Ti5In3 (P63/mcm)

This crystal was built from Ti5Sn3 (P63/mcm) by replacing Sn by In.

We optimised the atoms and lattice with plane-wave r2SCAN in VASP, keeping the symmetry. We then ran rev-vdW-DF2 (VASP) on the result. For comparison we relaxed it with PBEsol (GPAW) and the machine-learned potential SevenNet-0.

Computing times, on virtual CPUs of a shared Intel Xeon server
Method | k-points | One run
r2SCAN (VASP) | 4×4×6 | not given
r2SCAN (GPAW) | 4×4×6 | 6.6 min on 8 CPUs
PBEsol (GPAW) | 4×4×6 | 3.6 min on 6 CPUs
rev-vdW-DF2 (VASP) | 4×4×6 | not given
SevenNet-0 | n/a | under 1 s on 1 CPU
One run is the wall time to compute the 16-atom cell from scratch, at fixed geometry with those k-points, plus any analysis of its bands, orbitals and charges, which differs between methods.

The density of states is a broadened average over interpolated bands, and can be 20% or more from the value at the Fermi level itself.

Formation energy (eV/atom): r2SCAN gives −0.129, PBEsol gives −0.114, SevenNet-0 gives −0.109
Volume per atom (Å³): r2SCAN gives 19.17, PBEsol gives 18.53, SevenNet-0 gives 19.32
Bulk modulus (GPa): SevenNet-0 gives 99
Density of states within 0.4 eV of E_F (states/eV per atom): r2SCAN gives 1.07, PBEsol gives 1.18, rev-vdW-DF2 gives 1.24

It has no band gap in r2SCAN, and the states at the Fermi level are mainly Ti d.

At 0 K, SevenNet-0 finds no imaginary vibration in a supercell of 32 atoms.

data_Ti5In3
_symmetry_space_group_name_H-M 'P63/mcm'
_symmetry_Int_Tables_number 193
_cell_length_a 8.063
_cell_length_b 8.063
_cell_length_c 5.446
_cell_angle_alpha 90
_cell_angle_beta 90
_cell_angle_gamma 120
loop_
_atom_site_label
_atom_site_fract_x
_atom_site_fract_y
_atom_site_fract_z
Ti1 0.3333 0.6667 0
Ti2 0 0.2274 0.25
In1 0 0.604 0.25